CaLaIrCu (Amm2)

CaLaIrCu was modelled from CaLaIrZn (Amm2) by replacing Zn by Cu.

Method
Structure relaxed by r2SCAN in our DFT code. Relaxed separately: the hybrid HSE06 (our DFT code).

Computing times, on virtual CPUs of a shared AMD EPYC server
Method | k-points | One run
r2SCAN (our DFT code) | 9×9×9 | 78 s on 1 CPU
MS1 (VASP) | 9×9×9 | not given
r2SCAN+SOC (our DFT code) | 9×9×9 | 2.7 min on 1 CPU
HSE06 (our DFT code) | 7×7×7 | 52 s on 4 CPUs
One run is the wall time to compute the 4-atom cell from scratch, at fixed geometry with those k-points, plus any analysis of its bands, orbitals and charges, which differs between methods.

The plasma energy is the unscreened one, from the bands' slopes on the Fermi surface, which was sampled on a fine grid of its own, and not on the k-mesh. It is not the plasmon's energy, which is shifted by transitions between bands. Among metals that have been measured, Drude fits to optical data mostly come within 10% of such values for simple and noble metals. They are up to about 40% lower for transition metals and their compounds, and lower still for strongly correlated ones. The mean over directions is a root mean square. Spin-orbit coupling can matter with Ir: in tests on metals with 5d elements, it lowered the plasma energy by 5% typically and 17% at most. The resistivity is only the part that phonons cause in a perfect, ordered crystal, by the Boltzmann equation with harmonic phonons and no thermal expansion. In tests, half of 74 compounds measured 1.1 to 2 times r2SCAN's value, or 1.2 to 2.1 times PBEsol's, in part from their defects. A quarter measured more, carbides often several times as much, and a few about a third less than was computed. Spin-orbit coupling is left out, and can matter with Ir: in tests with Ta, W, Re, Ir and Pt, leaving it out put the resistivity 4 to 36% low. The mean over directions is the inverse of the mean conductivity, and is near a polycrystal's value. HSE06 tends to make a metal's bands too wide and its moments too large, so a GGA is often nearer to measurement.

Structure
The crystal is orthorhombic, Amm2 (No. 38), with a = 4.121 Å, b = 4.090 Å, c = 11.165 Å. Its sites are Ca 2a (0, 0, 0.0028); Cu 2b (1/2, 0, 0.5768); La 2b (1/2, 0, 0.2823); Ir 2a (0, 0, 0.7163).

Stability
At 0 K, r2SCAN finds no imaginary vibration in a supercell of 108 atoms.

Properties
Method | Formation energy (eV/atom) | Volume per atom (Å³) | Resistivity from phonons at 300 K (mean over directions), in μΩ cm | Drude plasma energy (mean over directions), in eV
r2SCAN | −0.451 | 23.52 | 26.6 | 3.68
HSE06 | −0.427 | 23.80 | n/a | n/a

It has no band gap in r2SCAN. It has none in HSE06 either. Local-orbital BLYP in the program SIESTA disagrees on the formation energy, giving −0.615 eV/atom.